Relaxed structures: Pd4AuCuSn2

Biaxial strain was applied to Pd4AuCuSn2 in the (001) plane. Positive strain is tensile. Indices refer to the conventional cell of the ordered crystal (Pmmm). On the tetragonal axes of the simpler crystal in which Cu and Au aren't told apart, (001) is of the type {001}. The atoms and the rest of the lattice relaxed, so that the only stress is the imposed one.

Pd4AuCuSn2 (Pmmm), relaxed in PBEsol (our DFT code):
{"group": "Pmmm", "cell": {"a": 3.944, "b": 3.959, "c": 8.111}, "sites": [["Au", "1d", 0.5, 0, 0.5], ["Cu", "1g", 0, 0.5, 0.5], ["Pd", "1b", 0.5, 0, 0], ["Pd", "1e", 0, 0.5, 0], ["Pd", "2t", 0.5, 0.5, 0.259], ["Sn", "2q", 0, 0, 0.2371]]}

Pd4AuCuSn2 (Pmmm), relaxed in SOGGA11 (VASP):
{"group": "Pmmm", "cell": {"a": 4.009, "b": 4.037, "c": 8.26}, "sites": [["Au", "1d", 0.5, 0, 0.5], ["Cu", "1g", 0, 0.5, 0.5], ["Pd", "1b", 0.5, 0, 0], ["Pd", "1e", 0, 0.5, 0], ["Pd", "2t", 0.5, 0.5, 0.2612], ["Sn", "2q", 0, 0, 0.2363]]}

Pd4AuCuSn2 (Pmmm), relaxed in r2SCAN+SOC (our DFT code):
{"group": "Pmmm", "cell": {"a": 3.948, "b": 4.002, "c": 8.175}, "sites": [["Au", "1d", 0.5, 0, 0.5], ["Cu", "1g", 0, 0.5, 0.5], ["Pd", "1b", 0.5, 0, 0], ["Pd", "1e", 0, 0.5, 0], ["Pd", "2t", 0.5, 0.5, 0.2604], ["Sn", "2q", 0, 0, 0.2366]]}

Pd4AuCuSn2 (Pmmm), relaxed in HSE06 (our DFT code):
{"group": "Pmmm", "cell": {"a": 3.963, "b": 3.966, "c": 8.248}, "sites": [["Au", "1d", 0.5, 0, 0.5], ["Cu", "1g", 0, 0.5, 0.5], ["Pd", "1b", 0.5, 0, 0], ["Pd", "1e", 0, 0.5, 0], ["Pd", "2t", 0.5, 0.5, 0.2597], ["Sn", "2q", 0, 0, 0.2341]]}

Pd4AuCuSn2 (Pmmm), relaxed in LDA (SIESTA):
{"group": "Pmmm", "cell": {"a": 3.92, "b": 3.93, "c": 8.069}, "sites": [["Au", "1g", 0, 0.5, 0.5], ["Cu", "1d", 0.5, 0, 0.5], ["Pd", "1b", 0.5, 0, 0], ["Pd", "1e", 0, 0.5, 0], ["Pd", "2t", 0.5, 0.5, 0.2578], ["Sn", "2q", 0, 0, 0.238]]}

Pd4AuCuSn2 (Pmmm), -1.5% biaxial strain in the (001) plane, relaxed in r2SCAN (our DFT code):
{"group": "Pmmm", "cell": {"a": 3.887, "b": 3.942, "c": 8.365}, "sites": [["Au", "1d", 0.5, 0, 0.5], ["Cu", "1g", 0, 0.5, 0.5], ["Pd", "1b", 0.5, 0, 0], ["Pd", "1e", 0, 0.5, 0], ["Pd", "2t", 0.5, 0.5, 0.2605], ["Sn", "2q", 0, 0, 0.2352]]}

Pd4AuCuSn2 (Pmmm), -1.5% biaxial strain in the (001) plane, relaxed in PBEsol (our DFT code):
{"group": "Pmmm", "cell": {"a": 3.885, "b": 3.9, "c": 8.282}, "sites": [["Au", "1d", 0.5, 0, 0.5], ["Cu", "1g", 0, 0.5, 0.5], ["Pd", "1b", 0.5, 0, 0], ["Pd", "1e", 0, 0.5, 0], ["Pd", "2t", 0.5, 0.5, 0.2592], ["Sn", "2q", 0, 0, 0.2363]]}

Pd4AuCuSn2 (Pmmm), -1.5% biaxial strain in the (001) plane, relaxed in SOGGA11 (VASP):
{"group": "Pmmm", "cell": {"a": 3.949, "b": 3.977, "c": 8.431}, "sites": [["Au", "1d", 0.5, 0, 0.5], ["Cu", "1g", 0, 0.5, 0.5], ["Pd", "1b", 0.5, 0, 0], ["Pd", "1e", 0, 0.5, 0], ["Pd", "2t", 0.5, 0.5, 0.2616], ["Sn", "2q", 0, 0, 0.2353]]}

Pd4AuCuSn2 (Pmmm), -1.5% biaxial strain in the (001) plane, relaxed in HSE06 (our DFT code):
{"group": "Pmmm", "cell": {"a": 3.902, "b": 3.908, "c": 8.421}, "sites": [["Au", "1d", 0.5, 0, 0.5], ["Cu", "1g", 0, 0.5, 0.5], ["Pd", "1b", 0.5, 0, 0], ["Pd", "1e", 0, 0.5, 0], ["Pd", "2t", 0.5, 0.5, 0.2607], ["Sn", "2q", 0, 0, 0.2323]]}

Pd4AuCuSn2 (Pmmm), -1.5% biaxial strain in the (001) plane, relaxed in LDA (SIESTA):
{"group": "Pmmm", "cell": {"a": 3.861, "b": 3.871, "c": 8.233}, "sites": [["Au", "1g", 0, 0.5, 0.5], ["Cu", "1d", 0.5, 0, 0.5], ["Pd", "1b", 0.5, 0, 0], ["Pd", "1e", 0, 0.5, 0], ["Pd", "2t", 0.5, 0.5, 0.258], ["Sn", "2q", 0, 0, 0.2373]]}

Pd4AuCuSn2 (Pmmm), -3% biaxial strain in the (001) plane, relaxed in r2SCAN (our DFT code):
{"group": "Pmmm", "cell": {"a": 3.828, "b": 3.882, "c": 8.535}, "sites": [["Au", "1d", 0.5, 0, 0.5], ["Cu", "1g", 0, 0.5, 0.5], ["Pd", "1b", 0.5, 0, 0], ["Pd", "1e", 0, 0.5, 0], ["Pd", "2t", 0.5, 0.5, 0.2615], ["Sn", "2q", 0, 0, 0.2338]]}

Pd4AuCuSn2 (Pmmm), -3% biaxial strain in the (001) plane, relaxed in PBEsol (our DFT code):
{"group": "Pmmm", "cell": {"a": 3.826, "b": 3.841, "c": 8.447}, "sites": [["Au", "1d", 0.5, 0, 0.5], ["Cu", "1g", 0, 0.5, 0.5], ["Pd", "1b", 0.5, 0, 0], ["Pd", "1e", 0, 0.5, 0], ["Pd", "2t", 0.5, 0.5, 0.2599], ["Sn", "2q", 0, 0, 0.2352]]}

Pd4AuCuSn2 (Pmmm), -3% biaxial strain in the (001) plane, relaxed in SOGGA11 (VASP):
{"group": "Pmmm", "cell": {"a": 3.889, "b": 3.916, "c": 8.604}, "sites": [["Au", "1d", 0.5, 0, 0.5], ["Cu", "1g", 0, 0.5, 0.5], ["Pd", "1b", 0.5, 0, 0], ["Pd", "1e", 0, 0.5, 0], ["Pd", "2t", 0.5, 0.5, 0.2628], ["Sn", "2q", 0, 0, 0.2337]]}

Pd4AuCuSn2 (Pmmm), -3% biaxial strain in the (001) plane, relaxed in HSE06 (our DFT code):
{"group": "Pmmm", "cell": {"a": 3.843, "b": 3.848, "c": 8.584}, "sites": [["Au", "1d", 0.5, 0, 0.5], ["Cu", "1g", 0, 0.5, 0.5], ["Pd", "1b", 0.5, 0, 0], ["Pd", "1e", 0, 0.5, 0], ["Pd", "2t", 0.5, 0.5, 0.2618], ["Sn", "2q", 0, 0, 0.2309]]}

Pd4AuCuSn2 (Pmmm), -3% biaxial strain in the (001) plane, relaxed in LDA (SIESTA):
{"group": "Pmmm", "cell": {"a": 3.803, "b": 3.812, "c": 8.399}, "sites": [["Au", "1g", 0, 0.5, 0.5], ["Cu", "1d", 0.5, 0, 0.5], ["Pd", "1b", 0.5, 0, 0], ["Pd", "1e", 0, 0.5, 0], ["Pd", "2t", 0.5, 0.5, 0.2588], ["Sn", "2q", 0, 0, 0.2363]]}

Pd4AuCuSn2 (Pmmm), -4.5% biaxial strain in the (001) plane, relaxed in r2SCAN (our DFT code):
{"group": "Pmmm", "cell": {"a": 3.769, "b": 3.822, "c": 8.721}, "sites": [["Au", "1d", 0.5, 0, 0.5], ["Cu", "1g", 0, 0.5, 0.5], ["Pd", "1b", 0.5, 0, 0], ["Pd", "1e", 0, 0.5, 0], ["Pd", "2t", 0.5, 0.5, 0.2638], ["Sn", "2q", 0, 0, 0.2317]]}

Pd4AuCuSn2 (Pmmm), -4.5% biaxial strain in the (001) plane, relaxed in PBEsol (our DFT code):
{"group": "Pmmm", "cell": {"a": 3.767, "b": 3.781, "c": 8.619}, "sites": [["Au", "1d", 0.5, 0, 0.5], ["Cu", "1g", 0, 0.5, 0.5], ["Pd", "1b", 0.5, 0, 0], ["Pd", "1e", 0, 0.5, 0], ["Pd", "2t", 0.5, 0.5, 0.2614], ["Sn", "2q", 0, 0, 0.2336]]}

Pd4AuCuSn2 (Pmmm), -4.5% biaxial strain in the (001) plane, relaxed in SOGGA11 (VASP):
{"group": "Pmmm", "cell": {"a": 3.829, "b": 3.855, "c": 8.791}, "sites": [["Au", "1d", 0.5, 0, 0.5], ["Cu", "1g", 0, 0.5, 0.5], ["Pd", "1b", 0.5, 0, 0], ["Pd", "1e", 0, 0.5, 0], ["Pd", "2t", 0.5, 0.5, 0.2656], ["Sn", "2q", 0, 0, 0.2315]]}

Pd4AuCuSn2 (Pmmm), -4.5% biaxial strain in the (001) plane, relaxed in r2SCAN+SOC (our DFT code):
{"group": "Pmmm", "cell": {"a": 3.771, "b": 3.822, "c": 8.699}, "sites": [["Au", "1d", 0.5, 0, 0.5], ["Cu", "1g", 0, 0.5, 0.5], ["Pd", "1b", 0.5, 0, 0], ["Pd", "1e", 0, 0.5, 0], ["Pd", "2t", 0.5, 0.5, 0.2637], ["Sn", "2q", 0, 0, 0.2324]]}

Pd4AuCuSn2 (Pmmm), -4.5% biaxial strain in the (001) plane, relaxed in HSE06 (our DFT code):
{"group": "Pmmm", "cell": {"a": 3.783, "b": 3.789, "c": 8.776}, "sites": [["Au", "1d", 0.5, 0, 0.5], ["Cu", "1g", 0, 0.5, 0.5], ["Pd", "1b", 0.5, 0, 0], ["Pd", "1e", 0, 0.5, 0], ["Pd", "2t", 0.5, 0.5, 0.2642], ["Sn", "2q", 0, 0, 0.229]]}

Pd4AuCuSn2 (Pmmm), -4.5% biaxial strain in the (001) plane, relaxed in LDA (SIESTA):
{"group": "Pmmm", "cell": {"a": 3.744, "b": 3.753, "c": 8.576}, "sites": [["Au", "1g", 0, 0.5, 0.5], ["Cu", "1d", 0.5, 0, 0.5], ["Pd", "1b", 0.5, 0, 0], ["Pd", "1e", 0, 0.5, 0], ["Pd", "2t", 0.5, 0.5, 0.2609], ["Sn", "2q", 0, 0, 0.2345]]}

Pd4AuCuSn2 (Pmmm), -4.5% biaxial strain in the (001) plane, other dimensions held, relaxed in r2SCAN (our DFT code):
{"group": "Pmmm", "cell": {"a": 3.769, "b": 3.822, "c": 8.195}, "sites": [["Au", "1d", 0.5, 0, 0.5], ["Cu", "1g", 0, 0.5, 0.5], ["Pd", "1b", 0.5, 0, 0], ["Pd", "1e", 0, 0.5, 0], ["Pd", "2t", 0.5, 0.5, 0.2592], ["Sn", "2q", 0, 0, 0.2381]]}

Pd4AuCuSn2 (Pmmm), -4.5% biaxial strain in the (001) plane, other dimensions held, relaxed in PBEsol (our DFT code):
{"group": "Pmmm", "cell": {"a": 3.767, "b": 3.781, "c": 8.111}, "sites": [["Au", "1d", 0.5, 0, 0.5], ["Cu", "1g", 0, 0.5, 0.5], ["Pd", "1b", 0.5, 0, 0], ["Pd", "1e", 0, 0.5, 0], ["Pd", "2t", 0.5, 0.5, 0.2582], ["Sn", "2q", 0, 0, 0.2391]]}

Pd4AuCuSn2 (Pmmm), -4.5% biaxial strain in the (001) plane, other dimensions held, relaxed in SOGGA11 (VASP):
{"group": "Pmmm", "cell": {"a": 3.829, "b": 3.855, "c": 8.26}, "sites": [["Au", "1d", 0.5, 0, 0.5], ["Cu", "1g", 0, 0.5, 0.5], ["Pd", "1b", 0.5, 0, 0], ["Pd", "1e", 0, 0.5, 0], ["Pd", "2t", 0.5, 0.5, 0.2595], ["Sn", "2q", 0, 0, 0.2379]]}

Pd4AuCuSn2 (Pmmm), -4.5% biaxial strain in the (001) plane, other dimensions held, relaxed in HSE06 (our DFT code):
{"group": "Pmmm", "cell": {"a": 3.783, "b": 3.789, "c": 8.25}, "sites": [["Au", "1d", 0.5, 0, 0.5], ["Cu", "1g", 0, 0.5, 0.5], ["Pd", "1b", 0.5, 0, 0], ["Pd", "1e", 0, 0.5, 0], ["Pd", "2t", 0.5, 0.5, 0.2592], ["Sn", "2q", 0, 0, 0.2361]]}

Pd4AuCuSn2 (Pmmm), -4.5% biaxial strain in the (001) plane, other dimensions held, relaxed in LDA (SIESTA):
{"group": "Pmmm", "cell": {"a": 3.744, "b": 3.753, "c": 8.069}, "sites": [["Au", "1g", 0, 0.5, 0.5], ["Cu", "1d", 0.5, 0, 0.5], ["Pd", "1b", 0.5, 0, 0], ["Pd", "1e", 0, 0.5, 0], ["Pd", "2t", 0.5, 0.5, 0.2573], ["Sn", "2q", 0, 0, 0.2396]]}
